Computed properties of Pd20AgAu3 (I4/mmm)

This crystal was modelled from Pt5Au (P4/mmm) by replacing Pt by Pd, then replacing 25% of the Au by Ag in an ordered pattern.

Our DFT code relaxed the cell in r2SCAN, with our DFT code's soft PAW datasets, plane waves to 500 eV, Gaussian smearing of 0.1 eV. That geometry also served for the hybrid HSE06 (our DFT code). A copy was also relaxed with PBEsol (our DFT code) and the machine-learned potential PET-OMat-S.

Computing times, on virtual CPUs of a shared AMD EPYC server
Method | k-points | One run
r2SCAN (our DFT code) | 5×5×5 | 2.2 min on 2 CPUs
r2SCAN (VASP) | 5×5×5 | not given
PBEsol (our DFT code) | 5×5×5 | 73 s on 2 CPUs
HSE06 (our DFT code) | 5×5×5 | 85 s on 16 CPUs
HSE03 (our DFT code) | 5×5×5 | 1.8 min on 16 CPUs
PET-OMat-S | n/a | under 1 s on 1 CPU
One run is the wall time to compute the 24-atom cell from scratch, at fixed geometry with those k-points, plus any analysis of its bands, orbitals and charges, which differs between methods.

HSE06 tends to make a metal's bands too wide and its moments too large, so a GGA is often nearer to measurement. The density of states is a broadened average over interpolated bands, and can be 20% or more from the value at the Fermi level itself.

data_Pd20AgAu3
_symmetry_space_group_name_H-M 'I4/mmm'
_symmetry_Int_Tables_number 139
_cell_length_a 5.565
_cell_length_b 5.565
_cell_length_c 23.753
_cell_angle_alpha 90
_cell_angle_beta 90
_cell_angle_gamma 90
loop_
_atom_site_label
_atom_site_fract_x
_atom_site_fract_y
_atom_site_fract_z
Pd1 0.25 0.25 0.25
Pd2 0.2499 0.2499 0.0868
Pd3 0 0 0.3316
Pd4 0 0.5 0.1686
Pd5 0 0 0.1691
Ag1 0 0 0.5
Au1 0 0.5 0
Au2 0 0 0

Method | Formation energy (eV/atom) | Volume per atom (Å³) | Bulk modulus (GPa) | Density of states within 0.4 eV of E_F (states/eV per atom)
r2SCAN | −0.028 | 15.33 | n/a | 1.38
HSE06 | n/a | n/a | n/a | 0.97
PBEsol | −0.017 | 14.93 | n/a | 1.45
PET-OMat-S | −0.028 | 15.73 | 154 | n/a

It has no band gap in r2SCAN, and the states at the Fermi level are mainly Pd d. It has none in HSE06 or HSE03 either.

At 0 K, PBEsol finds no imaginary vibration at the zone centre. Its r2SCAN energy of mixing from Pd5Au and Pd5Ag in the P4/mmm structure is −3 meV/atom.